Relaxed structures: Sr4RhPt

Films of Sr4RhPt with (001) faces were cut to different thicknesses. Each has the bulk's composition, and bare surfaces. Indices refer to the conventional cell of the ordered crystal (C2/c). The in-plane lattice was held at the bulk's, and all atoms relaxed.

Sr4RhPt (C2/c), relaxed in PBEsol (GPAW):
{"group": "C2/c", "cell": {"a": 9.582, "b": 14.007, "c": 6.741, "beta": 124.35}, "sites": [["Pt", "4e", 0, 0.3641, 0.25], ["Rh", "4e", 0, 0.0018, 0.75], ["Sr", "8f", 0.1277, 0.1775, 0.595], ["Sr", "8f", 0.1999, 0.4424, 0.762]]}

The (001) surface of Sr4RhPt (C2/c), 5.6 Å film, relaxed in r2SCAN (VASP):
12
Lattice="8.5977 0.0151 0 -3.105 8.0174 0 0 0 17.5062" pbc="T T F"
Sr 2.55 5.012 6.86
Sr 8.214 0.482 7.295
Sr -1.632 4.411 7.298
Sr 3.562 0.975 7.368
Rh 0.906 2.984 8.388
Pt 2.643 7.421 8.704
Pt -1.387 6.974 8.802
Rh 3.455 3.394 9.118
Sr 0.8 5.403 10.138
Sr 5.993 1.967 10.208
Sr 4.745 5.911 10.212
Sr 1.812 1.366 10.646

The (001) surface of Sr4RhPt (C2/c), 5.6 Å film, relaxed in PBEsol (GPAW):
12
Lattice="8.4857 0.0016 0 -3.077 7.9082 0 0 0 17.5062" pbc="T T F"
Sr 2.435 4.961 6.903
Sr 8.091 0.434 7.317
Sr 3.522 1.005 7.337
Sr -1.673 4.323 7.321
Rh 0.853 2.909 8.414
Pt 2.538 7.321 8.747
Pt -1.32 6.868 8.76
Rh 3.441 3.371 9.092
Sr 5.967 1.957 10.185
Sr 0.773 5.275 10.169
Sr 4.689 5.848 10.189
Sr 1.86 1.319 10.603

The (001) surface of Sr4RhPt (C2/c), 8.3 Å film, relaxed in r2SCAN (VASP):
18
Lattice="8.5977 0.0151 0 -3.105 8.0174 0 0 0 20.2859" pbc="T T F"
Sr 7.161 2.342 6.82
Sr 3.606 4.436 6.88
Sr -2.295 7.573 7.141
Pt 3.034 7.484 7.27
Rh 1.513 2.629 7.87
Sr 0.561 5.348 8.331
Sr 3.855 1.097 9.189
Sr 3.916 6.825 9.924
Rh 2.74 3.977 10.143
Pt -1.491 6.869 10.143
Sr 0.512 1.847 10.362
Sr 5.827 3.982 11.097
Sr 0.671 5.509 11.955
Rh 3.551 5.609 12.416
Pt -0.422 2.43 13.016
Sr -2.438 7.363 13.145
Sr 2.626 3.003 13.406
Sr 5.867 0.45 13.466

The (001) surface of Sr4RhPt (C2/c), 8.3 Å film, relaxed in PBEsol (GPAW):
18
Lattice="8.4857 0.0016 0 -3.077 7.9082 0 0 0 20.2859" pbc="T T F"
Sr 7.051 2.295 6.868
Sr 3.586 4.357 6.966
Sr -2.269 7.482 7.166
Pt 2.968 7.377 7.306
Rh 1.476 2.564 7.867
Sr 0.552 5.28 8.345
Sr 3.797 1.064 9.216
Sr 3.844 6.741 9.936
Rh 2.711 3.907 10.143
Pt -1.488 6.778 10.143
Sr 0.481 1.823 10.35
Sr 5.754 3.926 11.07
Sr 0.648 5.42 11.941
Rh 3.514 5.545 12.419
Pt -0.429 2.408 12.98
Sr -2.427 7.251 13.12
Sr 2.609 2.928 13.32
Sr 5.788 0.447 13.418

The (001) surface of Sr4RhPt (C2/c), 11.1 Å film, relaxed in r2SCAN (VASP):
24
Lattice="8.5977 0.0151 0 -3.105 8.0174 0 0 0 23.0657" pbc="T T F"
Sr 7.137 2.48 6.591
Sr 3.503 4.591 6.915
Sr -2.489 7.552 7.22
Pt 3.037 7.651 7.515
Rh 1.358 2.721 7.752
Sr 0.479 5.481 8.399
Sr 3.772 1.202 9.007
Rh 2.623 3.951 9.92
Sr 0.237 1.89 10.137
Pt -1.515 7.013 10.088
Sr 3.625 6.848 10.28
Sr 5.806 4.194 10.788
Sr 0.736 5.373 12.277
Sr 2.917 2.719 12.786
Sr -2.293 7.662 12.928
Pt -0.541 2.539 12.977
Rh 3.919 5.616 13.145
Sr 5.875 0.348 14.058
Sr 6.063 4.086 14.667
Rh 5.184 6.846 15.314
Pt 3.505 1.916 15.55
Sr 0.433 2 15.846
Sr 3.039 4.976 16.151
Sr -0.595 7.086 16.475

The (001) surface of Sr4RhPt (C2/c), 11.1 Å film, relaxed in PBEsol (GPAW):
24
Lattice="8.4857 0.0016 0 -3.077 7.9082 0 0 0 23.0657" pbc="T T F"
Sr 7.042 2.442 6.657
Sr 3.514 4.534 7.015
Sr -2.425 7.491 7.25
Pt 3.006 7.555 7.56
Rh 1.356 2.677 7.771
Sr 0.491 5.415 8.424
Sr 3.736 1.187 9.046
Rh 2.614 3.918 9.975
Sr 0.243 1.88 10.149
Pt -1.496 6.923 10.103
Sr 3.591 6.778 10.297
Sr 5.732 4.119 10.817
Sr 0.71 5.301 12.248
Sr 2.851 2.642 12.769
Sr -2.286 7.538 12.917
Pt -0.548 2.495 12.963
Rh 3.828 5.503 13.091
Sr 5.783 0.325 14.02
Sr 5.951 4.005 14.641
Rh 5.086 6.744 15.294
Pt 3.435 1.866 15.506
Sr 0.381 1.928 15.816
Sr 2.927 4.887 16.051
Sr -0.6 6.978 16.409
